Relaxed structures: Mo3Fe3AlGe

Biaxial strain was applied to Mo3Fe3AlGe in the (010) plane. Positive strain is tensile. Indices refer to the conventional cell of the ordered crystal (Pm). On the hexagonal axes of the simpler crystal in which Fe and Mo aren't told apart, (010) is of the type {0001}. The atoms and the rest of the lattice relaxed, so that the only stress is the imposed one.

Mo3Fe3AlGe (Pm), +0.8% biaxial strain in the (010) plane, spin-polarized, relaxed in PBE (GPAW):
{"group": "Pm", "cell": {"a": 5.408, "b": 4.384, "c": 5.46, "beta": 119.41}, "sites": [["Al", "1a", 0.33, 0, 0.6784], ["Fe", "1a", 0.305, 0, 0.1472], ["Fe", "1a", 0.8499, 0, 0.1759], ["Fe", "1b", 0.1811, 0.5, 0.8519], ["Ge", "1b", 0.6635, 0.5, 0.3216], ["Mo", "1a", 0.8309, 0, 0.67], ["Mo", "1b", 0.1657, 0.5, 0.3244], ["Mo", "1b", 0.6738, 0.5, 0.8306]]}

Mo3Fe3AlGe (Pm), +1.6% biaxial strain in the (010) plane, spin-polarized, relaxed in PBE (GPAW):
{"group": "Pm", "cell": {"a": 5.45, "b": 4.36, "c": 5.503, "beta": 119.41}, "sites": [["Al", "1a", 0.3298, 0, 0.6787], ["Fe", "1a", 0.3039, 0, 0.1466], ["Fe", "1a", 0.852, 0, 0.1766], ["Fe", "1b", 0.1816, 0.5, 0.8536], ["Ge", "1b", 0.6622, 0.5, 0.3203], ["Mo", "1a", 0.8314, 0, 0.6711], ["Mo", "1b", 0.1647, 0.5, 0.3233], ["Mo", "1b", 0.6743, 0.5, 0.8299]]}

Mo3Fe3AlGe (Pm), +2.4% biaxial strain in the (010) plane, spin-polarized, relaxed in PBE (GPAW):
{"group": "Pm", "cell": {"a": 5.493, "b": 4.336, "c": 5.547, "beta": 119.41}, "sites": [["Al", "1a", 0.3295, 0, 0.6793], ["Fe", "1a", 0.3017, 0, 0.1456], ["Fe", "1a", 0.8538, 0, 0.1772], ["Fe", "1b", 0.1824, 0.5, 0.8553], ["Ge", "1b", 0.6612, 0.5, 0.3189], ["Mo", "1a", 0.8312, 0, 0.6712], ["Mo", "1b", 0.164, 0.5, 0.3223], ["Mo", "1b", 0.6762, 0.5, 0.8302]]}

Mo3Fe3AlGe (Pm), +2.4% biaxial strain in the (010) plane, other dimensions held, spin-polarized, relaxed in PBE (GPAW):
{"group": "Pm", "cell": {"a": 5.493, "b": 4.408, "c": 5.547, "beta": 119.41}, "sites": [["Al", "1a", 0.3294, 0, 0.6786], ["Fe", "1a", 0.3, 0, 0.1454], ["Fe", "1a", 0.8542, 0, 0.1752], ["Fe", "1b", 0.1814, 0.5, 0.8548], ["Ge", "1b", 0.6635, 0.5, 0.3213], ["Mo", "1a", 0.8302, 0, 0.6716], ["Mo", "1b", 0.1649, 0.5, 0.3228], ["Mo", "1b", 0.6763, 0.5, 0.8303]]}
